Relaxed structures: CoAu2CuSn2

In CoAu2CuSn2, every Sn atom was replaced by Ge or Bi. Each began in the structure of CoAu2CuSn2, and the atoms and the lattice relaxed within its symmetry.

CoAu2CuGe2 (C2/m), held on the lattice of CoAu2CuSn2, spin-polarized, relaxed in PBEsol (VASP):
{"group": "C2/m", "cell": {"a": 5.678, "b": 12.784, "c": 3.862, "beta": 132.59}, "sites": [["Au", "4g", 0, 0.1465, 0], ["Co", "2d", 0, 0.5, 0.5], ["Cu", "2c", 0, 0, 0.5], ["Ge", "4g", 0, 0.3621, 0]]}
